Crystal record: CsNa3I4 (Pm-3m)

This crystal was built from NaI (Fm-3m) by replacing 25% of the Na by Cs in an ordered pattern.

Method
We optimised the atoms and lattice with plane-wave PBEsol in VASP, keeping the symmetry. We then ran the hybrid HSE06 (VASP) on the result. For comparison we relaxed it with the machine-learned potential PET-OMAD-S.

Computing times, on virtual CPUs of a shared Intel Xeon server
Method | k-points | One run
PBEsol (VASP) | 4×4×4 | not given
MS2 (GPAW) | 4×4×4 | 2.2 min on 2 CPUs
HSE06 (VASP) | 2×2×2 | not given
PET-OMAD-S | n/a | under 1 s on 1 CPU
One run is the wall time to compute the 8-atom cell from scratch, at fixed geometry with those k-points, plus any analysis of its bands, orbitals and charges, which differs between methods.

A machine-learned potential finds that this structure, once disturbed, distorts and gains at least 43 meV per atom. Spin-orbit coupling is left out of the properties listed below, though the crystal holds I. The formation energy's elemental references include the I2 molecule.

Properties
Property | PBEsol | HSE06 | PET-OMAD-S
Band gap (eV) | 2.90 | 4.02 | n/a
Formation energy (eV/atom) | −1.378 | n/a | n/a
Volume per atom (Å³) | 41.09 | n/a | 41.23
Bulk modulus (GPa) | 14 | n/a | 13

In PBEsol the gap is direct in this ordered cell; the valence edge is mainly I p; the conduction edge is mainly Na s and I s.

Stability
At 0 K, PBEsol finds it unstable, with imaginary vibration at the zone centre (down to 32i cm⁻¹).

Structure
The crystal is cubic (Pm-3m). Its primitive cell in JSON:
{"lattice_angstrom": [[6.9013, 0.0, 0.0], [0.0, 6.9013, 0.0], [0.0, 0.0, 6.9013]], "species": ["Cs", "Na", "Na", "Na", "I", "I", "I", "I"], "fractional": [[0.0, 0.0, 0.0], [0.0, 0.5, 0.5], [0.5, 0.0, 0.5], [0.5, 0.5, 0.0], [0.5, 0.5, 0.5], [0.5, 0.0, 0.0], [0.0, 0.5, 0.0], [0.0, 0.0, 0.5]]}